Relaxed structures: CoTe2

The outermost plane of Te on both faces of a (010) film of CoTe2 was replaced by S or Se. The film has 9 atoms in its cell. They relaxed, at the in-plane lattice that an earlier step gave it.

A (010) film of CoTe2, about 9 Å thick, relaxed in PBEsol:
9
Lattice="3.8618 0 0 0 5.2614 0 0 0 20.9162" pbc="T T F"
Te 1.931 4.103 6.421
Co 0 0 7.533
Te 1.931 1.507 8.1
Te 0 4.059 9.622
Co 1.931 2.631 10.458
Te 0 1.202 11.294
Te 1.931 3.754 12.817
Co 0 0 13.384
Te 1.931 1.159 14.495

A (010) film of CoTe2, about 9 Å thick, with S for the outermost Te, relaxed in PBEsol:
9
Lattice="3.8618 0 0 0 5.2614 0 0 0 21.074" pbc="T T F"
S 1.931 4.52 6.913
Co 0 5.21 7.629
Te 1.931 1.676 8.092
Te 0 4.044 9.744
Co 1.931 2.631 10.537
Te 0 1.217 11.33
Te 1.931 3.586 12.982
Co 0 0.051 13.445
S 1.931 0.741 14.161

A (010) film of CoTe2, about 9 Å thick, with Se for the outermost Te, relaxed in PBEsol:
9
Lattice="3.8618 0 0 0 5.2614 0 0 0 21.074" pbc="T T F"
Se 1.931 4.219 6.744
Co 0 5.235 7.613
Te 1.931 1.571 8.143
Te 0 4.059 9.719
Co 1.931 2.631 10.537
Te 0 1.203 11.355
Te 1.931 3.691 12.931
Co 0 0.026 13.461
Se 1.931 1.043 14.33
